VSnS4 (P21/c)

The starting structure is that of SnO2 (Pa-3), with half of the Sn replaced by V and O replaced by S in one ordered arrangement.

Method
PBEsol: plane-wave DFT (our DFT code), gave the structure
HSE06: hybrid DFT (our DFT code), at the PBEsol geometry
PET-OMat-S: machine-learned potential, relaxed for itself

Computing times, on virtual CPUs of a shared AMD EPYC server
Method | k-points | One run
PBEsol (our DFT code) | 5×5×5 | 71 s on 1 CPU
r2SCAN (our DFT code) | 5×5×5 | 81 s on 1 CPU
OFR2 (VASP) | 5×5×5 | not given
HSE06 (our DFT code) | 5×5×5 | 76 s on 8 CPUs
HSE12 (our DFT code) | 3×3×3 | 2.6 min on 2 CPUs
PET-OMat-S | n/a | under 1 s on 1 CPU
PBEsol+DMFT (w2dynamics) | 6×6×6 | not given
One run is the wall time to compute the 12-atom cell from scratch, at fixed geometry with those k-points, plus any analysis of its bands, orbitals and charges, which differs between methods. DMFT's k-points and times are for primitive cells, which can have fewer atoms, and one run covers its bands and all the iterations of its loop.

The formation energy's elemental references include the S8 molecule. HSE06 tends to make a metal's bands too wide and its moments too large, so a GGA is often nearer to measurement. The density of states is a broadened average over interpolated bands, and can be 20% or more from the value at the Fermi level itself. Bulk VSnS4 was computed with parallel spins. At its relaxed geometry under PBEsol, the lower of two antiparallel starts ends about 25 meV per magnetic atom higher, and no other order was tried.

Properties
Formation energy (eV/atom): PBEsol gives −0.511, PET-OMat-S gives −0.423
Spin moment per atom (μB): PBEsol gives 0.19, HSE06 gives 0.23
Volume per atom (Å³): PBEsol gives 18.72, PET-OMat-S gives 19.74
Bulk modulus (GPa): PBEsol gives 59, PET-OMat-S gives 58
Density of states within 0.4 eV of E_F (states/eV per atom): PBEsol gives 0.50, HSE06 gives 0.23
Shear modulus (GPa): PBEsol gives 38, PET-OMat-S gives 38

It has no band gap in PBEsol, and the states at the Fermi level are mainly V d and S p. It has none in HSE06 either. Local-orbital LDA in the program CP2K has no result, as it didn't converge within the allowed steps. Dynamical mean-field theory (PBEsol+DMFT in w2dynamics; U = 4.9 eV and J = 0.64 eV on V d; a static U of 3 eV on S p) describes the paramagnet at 600 K. Such results depend on U and J, and some true Mott insulators stay metals. The paramagnet is a metal whose quasiparticles are damped, so its mass enhancement is rough. It has a mass enhancement of 3.0 and unscreened d moments of up to 1.4 μB.

Stability
At 0 K, PBEsol finds no imaginary vibration at the zone centre, though PET-OMat-S finds it unstable, with imaginary vibration at the zone centre (down to 28i cm⁻¹).

Structure
The crystal is monoclinic, P21/c (No. 14), with a = 5.856 Å, b = 6.183 Å, c = 6.211 Å, β = 92.9°. Its sites are S 4e (0.415, 0.156, 0.166), 4e (0.130, 0.588, 0.091); V 2d (1/2, 0, 1/2); Sn 2a (0, 0, 0).